Relaxed structures: MgAl2O4

In MgAl2O4, one Mg atom in 6 was replaced by Zr or Re. All runs used one cell of 42 atoms, in which the atoms and the lattice relaxed.

Zr substituting for Mg in MgAl2O4 (Cmcm), 1 in 6, spin-polarized, relaxed in r2SCAN:
{"group": "Amm2", "cell": {"a": 9.407, "b": 8.408, "c": 9.274}, "sites": [["Al", "4c", 0.1772, 0, 0.7], ["Al", "4c", 0.3289, 0, 0.9679], ["Al", "8f", 0.1739, 0.1683, 0.1968], ["Al", "8f", 0.32, 0.1669, 0.4698], ["Mg", "2a", 0, 0, 0.4476], ["Mg", "4d", 0, 0.1659, 0.942], ["Mg", "4e", 0.5, 0.1665, 0.7201], ["O", "2a", 0, 0, 0.7847], ["O", "2b", 0.5, 0, 0.8704], ["O", "4c", 0.1398, 0, 0.0643], ["O", "4c", 0.2574, 0, 0.3314], ["O", "4c", 0.3574, 0, 0.6024], ["O", "4d", 0, 0.1647, 0.2859], ["O", "4e", 0.5, 0.1794, 0.3956], ["O", "8f", 0.1376, 0.1648, 0.5629], ["O", "8f", 0.2475, 0.1674, 0.833], ["O", "8f", 0.3527, 0.1712, 0.1019], ["Zr", "2b", 0.5, 0, 0.2207]]}

Zr substituting for Mg in MgAl2O4 (Cmcm), 1 in 6, spin-polarized, relaxed in PBEsol:
{"group": "Amm2", "cell": {"a": 9.399, "b": 8.46, "c": 9.294}, "sites": [["Al", "4c", 0.178, 0, 0.7004], ["Al", "4c", 0.329, 0, 0.9689], ["Al", "8f", 0.1745, 0.1686, 0.1969], ["Al", "8f", 0.3204, 0.1674, 0.4695], ["Mg", "2a", 0, 0, 0.4481], ["Mg", "4d", 0, 0.166, 0.9409], ["Mg", "4e", 0.5, 0.1648, 0.7204], ["O", "2a", 0, 0, 0.7841], ["O", "2b", 0.5, 0, 0.8717], ["O", "4c", 0.1411, 0, 0.0641], ["O", "4c", 0.2622, 0, 0.3292], ["O", "4c", 0.3585, 0, 0.602], ["O", "4d", 0, 0.1639, 0.2861], ["O", "4e", 0.5, 0.18, 0.3919], ["O", "8f", 0.1383, 0.165, 0.5624], ["O", "8f", 0.2476, 0.1674, 0.8336], ["O", "8f", 0.3558, 0.1716, 0.1037], ["Zr", "2b", 0.5, 0, 0.2237]]}

Re substituting for Mg in MgAl2O4 (Cmcm), 1 in 6, spin-polarized, relaxed in r2SCAN (doubtful: the cells may differ in a second way, such as a distortion that only some of them made, so their differences needn't come from the stated change):
42
Lattice="4.2109 -4.6423 0.0107 -4.1641 -4.5992 0.0332 0.0253 0.045 -9.4249" pbc="T T T"
O -1.336 -4.51 -9.373
O 1.414 -4.53 -9.355
O 0.056 -9.14 -9.349
Al -2.705 -5.753 -8.685
Al 0.093 -5.801 -8.712
Al 2.884 -5.83 -8.701
O -1.262 -6.965 -8.42
O 1.48 -7.034 -8.363
O 0.04 -2.378 -8.417
Re 1.532 -3.621 -7.436
Mg 0.087 -8.181 -6.996
O 0.045 -5.097 -6.99
O 2.923 -5.149 -6.984
O -2.72 -4.974 -7.021
Mg -1.289 -3.545 -7.002
O -1.385 -7.124 -5.7
O 1.402 -7.117 -5.68
O -0.062 -2.473 -5.674
Al -2.785 -5.901 -5.425
Al 0.024 -5.86 -5.321
Al 2.792 -5.874 -5.309
O 1.403 -4.681 -4.554
O -1.38 -4.628 -4.645
O 4.189 -4.645 -4.646
Al -2.808 -3.386 -3.987
Al -0.01 -3.37 -3.992
Al 2.77 -3.395 -4.005
O 1.388 -2.137 -3.67
O -0.004 -6.762 -3.63
O -1.418 -2.134 -3.618
Mg -1.4 -5.609 -2.374
Mg 1.393 -5.634 -2.421
Mg -0.022 -0.998 -2.377
O 0.002 -4.155 -2.317
O 2.796 -4.173 -2.319
O -2.788 -4.146 -2.302
O 0.072 -6.702 -1.022
O -1.38 -2.073 -1.017
O 1.421 -2.109 -1.028
Al -2.764 -3.323 -0.657
Al -0.006 -3.322 -0.704
Al 2.85 -3.325 -0.724

Re substituting for Mg in MgAl2O4 (Cmcm), 1 in 6, spin-polarized, relaxed in PBEsol (doubtful: the cells may differ in a second way, such as a distortion that only some of them made, so their differences needn't come from the stated change):
42
Lattice="4.2597 -4.6732 0.0399 -4.1492 -4.5727 0.0441 0.0047 0.0854 -9.4568" pbc="T T T"
O -1.35 -4.438 -9.384
O 0.119 -9.093 -9.314
Al 0.129 -5.755 -8.752
Al -2.682 -5.671 -8.725
Al 2.961 -5.79 -8.608
O -1.263 -6.896 -8.452
O 0.101 -2.365 -8.402
O 1.517 -6.981 -8.35
Re 1.665 -3.667 -7.495
Mg 0.199 -8.179 -7.004
O 0.138 -5.059 -7.016
O -2.666 -4.941 -7.028
Mg -1.205 -3.52 -7.007
O 3.02 -5.171 -6.88
O -1.376 -7.142 -5.757
O 1.43 -7.127 -5.653
O -0.089 -2.458 -5.647
Al -2.773 -5.891 -5.442
Al 0.056 -5.853 -5.332
Al 2.831 -5.899 -5.237
O -1.367 -4.626 -4.663
O 1.422 -4.675 -4.573
O 4.221 -4.672 -4.58
Al -2.839 -3.359 -3.982
Al -0.021 -3.361 -3.99
Al 2.775 -3.412 -4.008
O 1.4 -2.14 -3.69
O -0.002 -6.743 -3.629
O -1.452 -2.114 -3.588
Mg -1.418 -5.585 -2.39
Mg 1.388 -5.628 -2.373
Mg -0.052 -0.975 -2.369
O 2.804 -4.186 -2.307
O -2.794 -4.106 -2.29
O -0.008 -4.141 -2.325
O 0.123 -6.704 -1.004
O 1.439 -2.081 -1.05
O -1.358 -2.025 -0.969
Al 0.001 -3.299 -0.7
Al 2.858 -3.339 -0.719
Al -2.747 -3.287 -0.638
O 1.315 -4.506 0.012
